Relaxed structures: NiMoO4

Hydrostatic pressure was applied to NiMoO4. The atoms and the lattice relaxed at each pressure.

NiMoO4 (P2/c), at 5 GPa, spin-polarized, relaxed in HSE06 (VASP):
{"group": "P2/c", "cell": {"a": 4.557, "b": 5.629, "c": 4.82, "beta": 90.89}, "sites": [["Mo", "2f", 0.5, 0.3139, 0.25], ["Ni", "2e", 0, 0.1618, 0.75], ["O", "4g", 0.2434, 0.1217, 0.4052], ["O", "4g", 0.2791, 0.3932, 0.9339]]}

NiMoO4 (P2/c), at 5 GPa, spin-polarized, relaxed in PBEsol (VASP):
{"group": "P2/c", "cell": {"a": 4.454, "b": 5.565, "c": 4.826, "beta": 90.89}, "sites": [["Mo", "2f", 0.5, 0.3184, 0.25], ["Ni", "2e", 0, 0.1539, 0.75], ["O", "4g", 0.2373, 0.1178, 0.4116], ["O", "4g", 0.271, 0.3907, 0.9265]]}

NiMoO4 (P2/c), at 5 GPa, spin-polarized, relaxed in r2SCAN (VASP):
{"group": "P2/c", "cell": {"a": 4.521, "b": 5.615, "c": 4.83, "beta": 91.04}, "sites": [["Mo", "2f", 0.5, 0.3138, 0.25], ["Ni", "2e", 0, 0.1587, 0.75], ["O", "4g", 0.2403, 0.1186, 0.4094], ["O", "4g", 0.2746, 0.3922, 0.9307]]}

NiMoO4 (P2/c), at 10 GPa, spin-polarized, relaxed in HSE06 (VASP):
{"group": "P2/c", "cell": {"a": 4.512, "b": 5.582, "c": 4.787, "beta": 91.08}, "sites": [["Mo", "2f", 0.5, 0.3135, 0.25], ["Ni", "2e", 0, 0.1614, 0.75], ["O", "4g", 0.2432, 0.1197, 0.407], ["O", "4g", 0.2765, 0.3944, 0.9329]]}

NiMoO4 (P2/c), at 10 GPa, spin-polarized, relaxed in PBEsol (VASP):
{"group": "P2/c", "cell": {"a": 4.406, "b": 5.526, "c": 4.797, "beta": 91.1}, "sites": [["Mo", "2f", 0.5, 0.3186, 0.25], ["Ni", "2e", 0, 0.1538, 0.75], ["O", "4g", 0.2375, 0.1161, 0.4134], ["O", "4g", 0.2678, 0.3919, 0.9254]]}

NiMoO4 (P2/c), at 10 GPa, spin-polarized, relaxed in r2SCAN (VASP):
{"group": "P2/c", "cell": {"a": 4.476, "b": 5.571, "c": 4.799, "beta": 91.24}, "sites": [["Mo", "2f", 0.5, 0.3137, 0.25], ["Ni", "2e", 0, 0.1583, 0.75], ["O", "4g", 0.2402, 0.1169, 0.4112], ["O", "4g", 0.2718, 0.3934, 0.9295]]}

NiMoO4 (P2/c), at 20 GPa, spin-polarized, relaxed in HSE06 (VASP):
{"group": "P2/c", "cell": {"a": 4.435, "b": 5.506, "c": 4.728, "beta": 91.47}, "sites": [["Mo", "2f", 0.5, 0.3126, 0.25], ["Ni", "2e", 0, 0.161, 0.75], ["O", "4g", 0.2432, 0.1165, 0.4105], ["O", "4g", 0.2717, 0.397, 0.9314]]}

NiMoO4 (P2/c), at 20 GPa, spin-polarized, relaxed in PBEsol (VASP):
{"group": "P2/c", "cell": {"a": 4.32, "b": 5.457, "c": 4.751, "beta": 91.38}, "sites": [["Mo", "2f", 0.5, 0.3197, 0.25], ["Ni", "2e", 0, 0.1532, 0.75], ["O", "4g", 0.238, 0.1131, 0.4162], ["O", "4g", 0.2618, 0.3939, 0.9236]]}

NiMoO4 (P2/c), at 20 GPa, spin-polarized, relaxed in r2SCAN (VASP):
{"group": "P2/c", "cell": {"a": 4.398, "b": 5.501, "c": 4.744, "beta": 91.65}, "sites": [["Mo", "2f", 0.5, 0.3133, 0.25], ["Ni", "2e", 0, 0.1578, 0.75], ["O", "4g", 0.2405, 0.1141, 0.4148], ["O", "4g", 0.2667, 0.396, 0.9278]]}
